Computed properties of Au3Cu3Sn4Pb2 (R3)

Au3Cu3Sn4Pb2 was derived from AuCuSn2 (P-3m1; itself made from AuSn by substitution) by replacing 33.3% of the Sn by Pb in an ordered pattern.

How was it computed?
VASP relaxed the cell in PBEsol, with PBE PAW potentials (Cu, Sn_d, Au, Pb_d), a 500 eV cutoff, Gaussian smearing of 0.1 eV. A copy was also relaxed with the machine-learned potential PET-MAD-S 1.6.

Computing times, on virtual CPUs of a shared server
Method | k-points | One run
PBEsol (VASP) | 5×5×5 | 3.6 min on 4 CPUs
PET-MAD-S 1.6 | n/a | under 1 s on 1 CPU
One run is the wall time to compute the 12-atom cell from scratch, at fixed geometry with those k-points, plus any analysis of its bands, orbitals and charges, which differs between methods.

The density of states is a broadened average over interpolated bands, and can be 20% or more from the value at the Fermi level itself.

What does the calculation predict?
Method | Formation energy (eV/atom) | Volume per atom (Å³) | Bulk modulus (GPa) | Density of states within 0.4 eV of E_F (states/eV per atom)
PBEsol | −0.086 | 21.03 | n/a | 0.37
PET-MAD-S 1.6 | −0.040 | 21.45 | 80 | n/a

It has no band gap in PBEsol.

What is known of its stability?
At 0 K, PET-MAD-S 1.6 finds no imaginary vibration at the zone centre. Its PBEsol energy of mixing from AuCuSn2 and AuCuPb2 in the P-3m1 structure is +6 meV/atom.

Where are the atoms?
The crystal is trigonal, R3 (No. 146, hexagonal axes), with a = 7.440 Å, c = 15.791 Å. Its sites are Cu 9b (0.3426, 0.0087, 0.1670); Sn 3a (0, 0, 0.7572), 9b (0.3320, 0.3288, 0.2442); Pb 3a (0, 0, 0.0896), 3a (0, 0, 0.4254); Au 9b (0.0104, 0.3428, 0.3314).